Crystal record: AuTlS2 (P3m1)

This crystal was built from AuInS2 (P3m1; itself made from CdTe by substitution) by replacing In by Tl.

The geometry is from PBE+D3(BJ) (VASP, 450 eV cutoff) under symmetry constraints.

Computing times, on virtual CPUs of a shared Intel Xeon (Granite Rapids) server
Method | k-points | One run
PBE+D3(BJ) (VASP) | 10×10×5 | not given
r2SCAN (our DFT code) | 10×10×5 | 45 s on 1 CPU
HSE06 (our DFT code) | 6×6×3 | 3.2 min on 1 CPU
One run is the wall time to compute the 4-atom cell from scratch, at fixed geometry with those k-points, plus any analysis of its bands, orbitals and charges, which differs between methods.

A machine-learned potential finds that this structure, once disturbed, distorts and gains at least 17 meV per atom. The density of states is a broadened average over interpolated bands, and can be 20% or more from the value at the Fermi level itself. The formation energy's elemental references include the S8 molecule. The Fermi velocity is from interpolated bands, which at times puts it 10 to 20% too low.

Method | Formation energy (eV/atom) | Volume per atom (Å³) | Density of states at E_F (states/eV per atom) | Mean Fermi velocity (10⁵ m/s)
PBE+D3(BJ) | −0.030 | 25.29 | 0.36 | 3.0

It has no band gap in PBE+D3(BJ).

data_AuTlS2
_symmetry_space_group_name_H-M 'P3m1'
_symmetry_Int_Tables_number 156
_cell_length_a 4.164
_cell_length_b 4.164
_cell_length_c 6.735
_cell_angle_alpha 90
_cell_angle_beta 90
_cell_angle_gamma 120
loop_
_atom_site_label
_atom_site_fract_x
_atom_site_fract_y
_atom_site_fract_z
S1 0.3333 0.6667 0.4081
S2 0.6667 0.3333 0.8587
Tl1 0.3333 0.6667 0.0238
Au1 0.6667 0.3333 0.4594